Hexagonal V4Pd3 from first principles

V4Pd3 was modelled from Ta4Ni3 (P6/mmm) by replacing Ta by V, then replacing Ni by Pd.

How was it computed?
We optimised the atoms and lattice with plane-wave r2SCAN in our DFT code, keeping the symmetry. We then ran RPA@r2SCAN (VASP) on the result. For comparison we relaxed it with the hybrid HSE06 (our DFT code) and the hybrid HISS+SOC (our DFT code).

Computing times, on virtual CPUs of a shared AMD EPYC server
Method | k-points | One run
r2SCAN (our DFT code) | 9×9×8 | 35 s on 1 CPU
r2SCAN (VASP) | 9×9×8 | not given
mBEEF (VASP) | 9×9×8 | not given
r2SCAN+rVV10 (our DFT code) | 9×9×8 | 29 s on 1 CPU
HSE06 (our DFT code) | 7×7×7 | 34 s on 6 CPUs
HISS+SOC (our DFT code) | 7×7×7 | 3.2 min on 16 CPUs
RPA@r2SCAN (VASP) | n/a | not given
One run is the wall time to compute the 7-atom cell from scratch, at fixed geometry with those k-points, plus any analysis of its bands, orbitals and charges, which differs between methods. The RPA's time for a cell covers about twenty starts of its program, on the primitive cell and several k-meshes, which count as one run.

The RPA's numerical error is about 5 meV per atom in a crystal with a clear gap and 15 in one without, or at times three times that, so it doesn't resolve smaller differences. HSE06 tends to make a metal's bands too wide and its moments too large, so a GGA is often nearer to measurement. HISS+SOC tends to make a metal's bands too wide and its moments too large, so a GGA is often nearer to measurement. HISS is a doubly range-separated hybrid on PBE, with exact exchange only at middle range. The density of states is a broadened average over interpolated bands, and can be 20% or more from the value at the Fermi level itself.

Where are the atoms?
{"space_group": "P6/mmm (No. 191)", "abc_angstrom": [5.018, 5.018, 4.605], "angles": [90, 90, 120], "sites": [["Pd", "3g", 0, 0.5, 0.5], ["V", "2c", 0.3333, 0.6667, 0], ["V", "2e", 0, 0, 0.2208]]}

What does the calculation predict?
Property | Method and value
Formation energy (eV/atom) | r2SCAN gives 0.005, HSE06 gives −0.013, RPA@r2SCAN gives −0.060
Volume per atom (Å³) | r2SCAN gives 14.34, HSE06 gives 14.21, HISS+SOC gives 14.72
Density of states within 0.4 eV of E_F (states/eV per atom) | r2SCAN gives 1.10, HSE06 gives 0.72, HISS+SOC gives 0.61

It has no band gap in r2SCAN, and the states at the Fermi level are mainly V d. It has none in HSE06 or HISS+SOC either.

What is known of its stability?
At 0 K, PBEsol in our DFT code finds no imaginary vibration at the zone centre, though the machine-learned potential MACE-MPA-0 finds it unstable, with imaginary vibration in a supercell of 56 atoms (down to 64i cm⁻¹).